BiSbSSeTe (Pm)

BiSbSSeTe was modelled from Sb2SSeTe (P21/m; itself made from Sb2Te3 by substitution) by replacing 50% of the Sb by Bi in an ordered pattern.

Method
The geometry is from HSE06+D3 (VASP, 450 eV cutoff) under symmetry constraints. Single-point runs followed with r2SCAN-L (VASP). Values from r2SCAN+D3(BJ) (VASP) follow a separate relaxation.

Computing times, on virtual CPUs of a shared Intel Xeon server
Method | k-points | One run
HSE06+D3 (VASP) | 2×4×2 | 9.4 min on 16 CPUs
r2SCAN+D3(BJ) (VASP) | 5×8×4 | 4.6 min on 4 CPUs
r2SCAN-L (VASP) | 5×8×4 | 7.4 min on 2 CPUs
r2SCAN+D4 (VASP) | 5×8×4 | 8.8 min on 1 CPU
HSE03 (VASP) | 2×4×2 | 5.1 min on 16 CPUs
G0W0@r2SCAN (VASP) | 2×4×2 | 20 min on 16 CPUs
evGW0@r2SCAN (VASP) | 2×3×2 | 17 min on 16 CPUs
One run is the wall time to compute the 10-atom cell from scratch, at fixed geometry with those k-points, plus any analysis of its bands, orbitals and charges, which differs between methods. Semilocal runs correct the energies, forces and stresses of HSE06+D3 (VASP) and HSE03 (VASP) for a coarse k-mesh, and a single run's time leaves them out.

Spin-orbit coupling is left out of the properties listed below, though the crystal holds Bi, Sb and Te. The formation energy's elemental references include the S8 molecule. HSE06+D3 (VASP): In tests on layered crystals, this functional mostly had a layer's own lattice within 1%, but put the layers 2 to 3% too far apart. r2SCAN-L is an orbital-free form of r2SCAN, which takes the density's Laplacian in place of the kinetic energy density. r2SCAN-L typically makes a semiconductor's gap 0.8 eV too narrow. The HSE06+D3 k-mesh is coarse, which can put its gap about 0.05 eV off.

Structure
The crystal is monoclinic (Pm). Its primitive cell in extended XYZ format, in Å:
10
Lattice="7.1354 0 -0.1098 0 4.1059 0 -2.5282 0 10.1034" pbc="T T T"
S 5.111 3.079 6.813
S -0.671 1.026 3.257
Se 2.849 3.079 9.969
Se 1.717 1.026 0.012
Bi 0.377 3.079 8.11
Bi 0.556 3.079 1.83
Sb 4.056 1.026 8.185
Sb 4.297 1.026 1.863
Te 3.137 3.079 3.594
Te 1.607 1.026 6.336

Properties
Property | Method and value
Band gap (eV) | HSE06+D3 gives 0.61, r2SCAN+D3(BJ) gives 0.43, r2SCAN-L gives 0.45
Formation energy (eV/atom) | r2SCAN+D3(BJ) gives −0.306
Volume per atom (Å³) | HSE06+D3 gives 29.49, r2SCAN+D3(BJ) gives 29.60
Harmonic-mean electron mass (m_e) | r2SCAN+D3(BJ) gives 0.175

In HSE06+D3 the gap is indirect. The self-consistent evGW0@r2SCAN in the program VASP gives a band gap of 0.55 eV. Rev-vdW-DF2 in the program VASP disagrees on the band gap, giving 0.10 eV.

Stability
Its HSE06+D3 energy of mixing from Sb2SSeTe and Bi2SSeTe in the P21/m structure is +3 meV/atom.